Ca6N2PAs (P4/mmm)

The starting structure is that of Ca3NP (Pm-3m), with half of the P replaced by As in one ordered arrangement.

The geometry is from PBEsol (VASP, 520 eV cutoff) under symmetry constraints. Single-point runs followed with the hybrid PBE0@PBE (GPAW) and GLLB-SC (GPAW). Values from the machine-learned potential PET-OMat-S follow a separate relaxation.

Computing times, on virtual CPUs of a shared server
Method | k-points | One run
PBEsol (VASP) | 5×5×3 | not given
GLLB-SC (GPAW) | 5×5×3 | 5.1 min on 2 CPUs
PBE0@PBE (GPAW) | 3×3×2 | 3.5 min on 4 CPUs
PET-OMat-S | n/a | under 1 s on 1 CPU
One run is the wall time to compute the 10-atom cell from scratch, at fixed geometry with those k-points, plus any analysis of its bands, orbitals and charges, which differs between methods.

A machine-learned potential finds that this structure, once disturbed, distorts and gains at least 19 meV per atom. The formation energy's elemental references include orthorhombic P.

The crystal is tetragonal (P4/mmm). Its primitive cell in fractional coordinates:
a, b, c = 4.69, 4.69, 9.38 Å; α, β, γ = 90°, 90°, 90°
N 0.5 0.5 0.2491
N 0.5 0.5 0.7509
P 0 0 0
Ca 0 0.5 0.2477
Ca 0.5 0 0.2477
Ca 0.5 0.5 0
Ca 0 0.5 0.7523
Ca 0.5 0 0.7523
Ca 0.5 0.5 0.5
As 0 0 0.5

At 0 K, PET-OMat-S finds it unstable, with imaginary vibration in a supercell of 40 atoms (down to 66i cm⁻¹).

Property | Method and value
Band gap (eV) | PBEsol gives 0.65, PBE0@PBE gives 2.44, GLLB-SC gives 2.33
Formation energy (eV/atom) | PBEsol gives −1.133, PET-OMat-S gives −1.078
Volume per atom (Å³) | PBEsol gives 20.63, PET-OMat-S gives 21.37
Bulk modulus (GPa) | PET-OMat-S gives 62
Harmonic-mean electron mass (m_e) | PBEsol gives 0.253, GLLB-SC gives 0.351
Harmonic-mean hole mass (m_e) | PBEsol gives 0.21, GLLB-SC gives 0.33

In PBEsol the gap is direct; the valence edge is mainly N p; the conduction edge is mainly Ca d.